Relaxed structures: NaBaBO3

In NaBaBO3, one O atom in 24 (site 1 of 2) was replaced by H, N or S. All runs used one cell of 48 atoms, in which the atoms and the lattice relaxed.

NaBaBO3 (C2/m), relaxed in HSE06:
{"group": "C2/m", "cell": {"a": 9.558, "b": 5.556, "c": 6.209, "beta": 99.14}, "sites": [["B", "4i", 0.1666, 0.5, 0.2511], ["Ba", "4i", 0.1677, 0.5, 0.7419], ["Na", "2a", 0, 0, 0], ["Na", "2c", 0, 0, 0.5], ["O", "4i", 0.2046, 0, 0.8234], ["O", "8j", 0.1018, 0.2862, 0.2908]]}

H substituting for O (site 1 of 2) in NaBaBO3 (C2/m), 1 in 24, spin-polarized, relaxed in HSE06:
48
Lattice="-0.9448 5.5486 6.181 -0.9448 -5.5486 6.181 9.5636 0 0.0099" pbc="T T T"
O 7.442 0 1.116
Ba 2.916 0 1.649
B 6.129 0 1.558
O 5.475 -1.191 1.795
O 5.475 1.191 1.795
Na 8.987 0 2.977
Na 4.331 -2.774 3.11
Na 4.331 2.774 3.11
O 3.075 -1.209 4.204
O 3.075 1.209 4.204
O 7.962 -1.566 4.428
O 7.962 1.566 4.428
Ba 0.924 -2.82 4.533
Ba 0.924 2.82 4.533
Ba 5.686 0 4.597
B 7.289 -2.754 4.655
B 7.289 2.754 4.655
B 2.688 0 4.768
O 5.984 -2.742 5.114
O 5.984 2.742 5.114
H 1.419 0 5.22
Na 3.812 -2.721 6.186
Na 3.812 2.721 6.186
Na 8.516 0 6.268
O 1.666 -2.751 7.191
O 1.666 2.751 7.191
O 6.448 0 7.254
B 0.377 -2.762 7.689
B 0.377 2.762 7.689
Ba 6.743 -2.762 7.784
Ba 2.017 0 7.828
B 5.174 0 7.797
Ba 6.743 2.762 7.784
O -0.273 -3.95 7.958
O -0.277 -1.574 7.957
O -0.277 1.574 7.957
O -0.273 3.95 7.958
O 4.555 -1.19 8.118
O 4.555 1.19 8.118
Na 8.134 0 9.288
O 6.987 -1.602 10.576
O 2.209 -1.189 10.606
O 2.209 1.189 10.606
O 6.987 1.602 10.576
B 1.544 0 10.823
Ba 4.736 0 10.797
O 0.216 0 11.21
Na -1.883 0 12.345

H substituting for O (site 1 of 2) in NaBaBO3 (C2/m), 1 in 24, spin-polarized, relaxed in PBEsol:
48
Lattice="-0.964 5.5249 6.1101 -0.964 -5.5249 6.1101 9.5164 0 -0.0276" pbc="T T T"
O 7.414 0 1.057
B 6.099 0 1.516
Ba 2.903 0 1.611
O 0.668 -1.578 1.767
O 5.443 -1.197 1.763
O 5.443 1.197 1.763
O 0.668 1.578 1.767
Na 8.941 0 2.919
Na 4.292 -2.763 3.048
Na 4.292 2.763 3.048
O 3.04 -1.214 4.143
O 3.04 1.214 4.143
O 7.9 -1.551 4.332
O 7.9 1.551 4.332
Ba 0.893 -2.81 4.475
Ba 5.64 0 4.508
Ba 0.893 2.81 4.475
B 7.225 -2.745 4.567
B 7.225 2.745 4.567
B 2.645 0 4.697
O 5.915 -2.733 5.036
O 5.915 2.733 5.036
H 1.385 0 5.17
Na 3.775 -2.704 6.095
Na 8.464 0 6.148
Na 3.775 2.704 6.095
O 1.65 -2.739 7.095
O 6.406 0 7.128
O 1.65 2.739 7.095
B 0.356 -2.752 7.602
B 0.356 2.752 7.602
Ba 6.686 -2.751 7.667
Ba 1.977 0 7.742
B 5.123 0 7.672
Ba 6.686 2.751 7.667
O -0.301 -1.559 7.877
O -0.301 1.559 7.877
O 4.504 -1.196 8.003
O 4.504 1.196 8.003
Na 8.05 0 9.138
O 6.907 -1.583 10.411
O 6.907 1.583 10.411
O 2.152 -1.195 10.452
O 2.152 1.195 10.452
Ba 4.664 0 10.64
B 1.485 0 10.682
O 0.156 0 11.094
Na -1.926 0 12.205

H substituting for O (site 1 of 2) in NaBaBO3 (C2/m), 1 in 24, spin-polarized, relaxed in r2SCAN:
48
Lattice="-0.9407 5.5508 6.1256 -0.9407 -5.5508 6.1256 9.5773 0 0.0183" pbc="T T T"
O 7.474 0 1.125
B 6.15 0 1.549
Ba 2.934 0 1.629
O 0.681 -1.593 1.763
O 5.491 -1.194 1.776
O 5.491 1.194 1.776
O 0.681 1.593 1.763
Na 9.011 0 2.969
Na 4.331 -2.777 3.074
Na 4.331 2.777 3.074
O 3.087 -1.214 4.184
O 3.087 1.214 4.184
O 7.966 -1.565 4.399
O 7.966 1.565 4.399
Ba 0.92 -2.81 4.508
Ba 0.92 2.81 4.508
B 7.29 -2.758 4.617
Ba 5.688 0 4.558
B 7.29 2.758 4.617
B 2.688 0 4.741
O 5.973 -2.748 5.053
H 1.392 0 5.145
O 5.973 2.748 5.053
Na 3.828 -2.725 6.133
Na 3.828 2.725 6.133
Na 8.539 0 6.211
O 1.703 -2.758 7.163
O 6.49 0 7.213
O 1.703 2.758 7.163
B 0.398 -2.767 7.63
B 0.398 2.767 7.63
Ba 6.773 -2.764 7.717
B 5.2 0 7.727
Ba 6.773 2.764 7.717
Ba 2.027 0 7.763
O -0.265 -1.575 7.875
O -0.265 1.575 7.875
O 4.571 -1.194 8.03
O 4.571 1.194 8.03
Na 8.154 0 9.212
O 7.002 -1.598 10.497
O 2.212 -1.193 10.517
O 2.212 1.193 10.517
O 7.002 1.598 10.497
B 1.542 0 10.727
Ba 4.74 0 10.71
O 0.206 0 11.102
Na -1.876 0 12.235

N substituting for O (site 1 of 2) in NaBaBO3 (C2/m), 1 in 24, spin-polarized, relaxed in HSE06:
48
Lattice="-0.9715 5.5638 6.1519 -0.9715 -5.5638 6.1519 9.5788 0 -0.0292" pbc="T T T"
Na 9.57 0 -0.029
O 7.432 0 1.066
B 6.126 0 1.522
Ba 2.912 0 1.588
O 5.47 -1.189 1.767
O 5.47 1.189 1.767
Na 9.093 0 3.036
Na 4.316 -2.784 3.065
Na 4.316 2.784 3.065
O 7.914 -1.607 4.321
O 3.169 -1.2 4.343
O 3.169 1.2 4.343
O 7.914 1.607 4.321
Ba 0.876 -2.823 4.539
Ba 5.706 0 4.54
Ba 0.876 2.823 4.539
B 7.258 -2.792 4.583
B 2.533 0 4.585
B 7.258 2.792 4.583
O 5.958 -2.788 5.053
N 1.175 0 5.051
O 5.958 2.788 5.053
Na 3.811 -2.774 6.138
Na 8.59 0 6.149
Na 3.811 2.774 6.138
O 1.669 -2.77 7.211
O 6.47 0 7.211
O 1.669 2.77 7.211
B 0.369 -2.778 7.683
Ba 6.74 -2.791 7.716
B 5.17 0 7.685
B 0.369 2.778 7.683
Ba 6.74 2.791 7.716
Ba 1.962 0 7.77
O -0.293 -3.969 7.892
O 4.516 -1.189 7.939
O 4.516 1.189 7.939
O -0.293 3.969 7.892
O -0.28 -1.597 7.985
O -0.28 1.597 7.985
Na 8.099 0 9.191
O 6.944 -1.583 10.494
O 2.156 -1.189 10.52
O 2.156 1.189 10.52
O 6.944 1.583 10.494
Ba 4.704 0 10.705
B 1.5 0 10.761
O 0.19 0 11.205

N substituting for O (site 1 of 2) in NaBaBO3 (C2/m), 1 in 24, spin-polarized, relaxed in PBEsol:
48
Lattice="-0.9863 5.5366 6.081 -0.9863 -5.5366 6.081 9.5346 0 -0.0593" pbc="T T T"
O 7.412 0 1.019
B 6.102 0 1.488
Ba 2.899 0 1.561
O 0.673 -1.576 1.729
O 5.444 -1.195 1.741
O 5.444 1.195 1.741
O 0.673 1.576 1.729
Na -0.491 0 3.029
O 7.859 -1.587 4.233
O 7.859 1.587 4.233
O 3.141 -1.205 4.269
O 3.141 1.205 4.269
Ba 0.848 -2.798 4.481
B 7.2 -2.777 4.502
B 2.497 0 4.52
Ba 5.663 0 4.465
Ba 0.848 2.798 4.481
B 7.2 2.777 4.502
O 5.895 -2.773 4.982
N 1.146 0 4.993
O 5.895 2.773 4.982
Na 8.537 0 6.045
Na 3.775 -2.762 6.053
Na 3.775 2.762 6.053
O 1.658 -2.757 7.112
O 6.436 0 7.095
O 1.658 2.757 7.112
B 0.353 -2.764 7.592
Ba 6.693 -2.776 7.605
B 5.131 0 7.578
B 0.353 2.764 7.592
Ba 6.693 2.776 7.605
Ba 1.934 0 7.67
O 4.475 -1.194 7.839
O 4.475 1.194 7.839
O -0.299 -1.577 7.897
O -0.299 1.577 7.897
Na 3.298 -2.762 9.092
Na 8.037 0 9.058
Na 3.298 2.762 9.092
O 6.874 -1.565 10.335
O 6.874 1.565 10.335
O 2.107 -1.195 10.381
O 2.107 1.195 10.381
B 1.449 0 10.625
Ba 4.64 0 10.557
O 0.131 0 11.076
Na 7.55 0 12.101

N substituting for O (site 1 of 2) in NaBaBO3 (C2/m), 1 in 24, spin-polarized, relaxed in r2SCAN:
48
Lattice="-0.9602 5.5663 6.0977 -0.9602 -5.5663 6.0977 9.5931 0 -0.0091" pbc="T T T"
O 7.47 0 1.092
B 6.151 0 1.524
Ba 2.931 0 1.574
O 5.489 -1.193 1.756
O 5.489 1.193 1.756
Na 9.105 0 3.021
O 7.929 -1.604 4.31
O 3.181 -1.204 4.324
O 3.181 1.204 4.324
O 7.929 1.604 4.31
Ba 0.875 -2.815 4.512
Ba 5.711 0 4.52
Ba 0.875 2.815 4.512
B 7.265 -2.793 4.557
B 2.536 0 4.551
B 7.265 2.793 4.557
O 5.952 -2.789 5.001
N 1.167 0 4.983
O 5.952 2.789 5.001
Na 3.832 -2.777 6.096
Na 8.612 0 6.115
Na 3.832 2.777 6.096
O 1.713 -2.772 7.177
O 6.519 0 7.185
O 1.713 2.772 7.177
B 0.398 -2.778 7.62
B 5.205 0 7.632
B 0.398 2.778 7.62
Ba 6.781 -2.79 7.658
Ba 1.994 0 7.703
Ba 6.781 2.79 7.658
O -0.272 -3.973 7.815
O -0.272 3.973 7.815
O -0.258 -1.593 7.904
O 4.545 -1.192 7.873
O 4.545 1.192 7.873
O -0.258 1.593 7.904
Na 3.368 -2.78 9.144
Na 8.134 0 9.134
Na 3.368 2.78 9.144
O 6.969 -1.581 10.425
O 2.173 -1.193 10.445
O 2.173 1.193 10.445
O 6.969 1.581 10.425
Ba 4.719 0 10.63
B 1.51 0 10.672
O 0.186 0 11.09
Na 7.662 0 12.185

S substituting for O (site 1 of 2) in NaBaBO3 (C2/m), 1 in 24, relaxed in PBEsol:
48
Lattice="-1.0044 5.5704 6.1803 -1.0044 -5.5704 6.1803 9.6268 0 -0.0735" pbc="T T T"
O 7.434 0 1.015
B 6.112 0 1.466
Ba 2.886 0 1.583
O 5.456 -1.197 1.707
O 5.456 1.197 1.707
Na 9.021 0 2.847
O 7.902 -1.655 4.141
O 7.902 1.655 4.141
O 3.354 -1.205 4.339
O 3.354 1.205 4.339
B 7.273 -2.827 4.535
Ba 5.816 0 4.503
B 7.273 2.827 4.535
Ba 0.833 -2.947 4.554
B 2.775 0 4.563
Ba 0.833 2.947 4.554
O 5.997 -2.808 5.084
S 0.983 0 5.055
O 5.997 2.808 5.084
Na 3.796 -2.764 6.148
Na 3.796 2.764 6.148
Na 8.491 0 6.382
O 6.44 0 7.204
O 1.644 -2.754 7.286
O 1.644 2.754 7.286
B 0.321 -2.772 7.713
Ba 6.711 -2.823 7.709
B 5.143 0 7.715
B 0.321 2.772 7.713
Ba 6.711 2.823 7.709
O -0.373 -3.97 7.791
O -0.373 3.97 7.791
Ba 1.949 0 7.92
O 4.5 -1.196 7.993
O 4.5 1.196 7.993
O -0.324 -1.597 8.113
O -0.324 1.597 8.113
Na 3.343 -2.784 9.223
Na 8.028 0 9.194
Na 3.343 2.784 9.223
O 6.935 -1.54 10.514
O 6.935 1.54 10.514
O 2.141 -1.196 10.559
O 2.141 1.196 10.559
Ba 4.689 0 10.74
B 1.501 0 10.84
O 0.198 0 11.341
Na 7.582 0 12.277

S substituting for O (site 1 of 2) in NaBaBO3 (C2/m), 1 in 24, relaxed in r2SCAN:
48
Lattice="-0.9729 5.606 6.1799 -0.9729 -5.606 6.1799 9.6937 0 -0.0135" pbc="T T T"
O 7.503 0 1.097
B 6.172 0 1.51
Ba 2.924 0 1.601
O 5.514 -1.196 1.73
O 5.514 1.196 1.73
Na 9.092 0 2.893
O 7.986 -1.678 4.222
O 7.986 1.678 4.222
O 3.409 -1.202 4.388
O 3.409 1.202 4.388
Ba 0.859 -2.965 4.567
B 7.344 -2.85 4.584
B 2.83 0 4.593
Ba 5.886 0 4.551
B 7.344 2.85 4.584
Ba 0.859 2.965 4.567
S 1.022 0 5.03
O 6.054 -2.827 5.089
O 6.054 2.827 5.089
Na 3.864 -2.785 6.181
Na 3.864 2.785 6.181
Na 8.595 0 6.446
O 1.71 -2.774 7.34
O 6.542 0 7.288
O 1.71 2.774 7.34
B 0.376 -2.788 7.719
Ba 6.817 -2.831 7.747
B 0.376 2.788 7.719
Ba 6.817 2.831 7.747
O -0.321 -3.983 7.774
B 5.23 0 7.751
O -0.321 3.983 7.774
Ba 2.018 0 7.926
O 4.579 -1.194 8.005
O 4.579 1.194 8.005
O -0.28 -1.615 8.09
O -0.28 1.615 8.09
Na 3.428 -2.803 9.259
Na 8.152 0 9.266
Na 3.428 2.803 9.259
O 7.037 -1.554 10.576
O 2.214 -1.194 10.609
O 2.214 1.194 10.609
O 7.037 1.554 10.576
Ba 4.775 0 10.791
B 1.564 0 10.863
O 0.245 0 11.309
Na 7.716 0 12.327
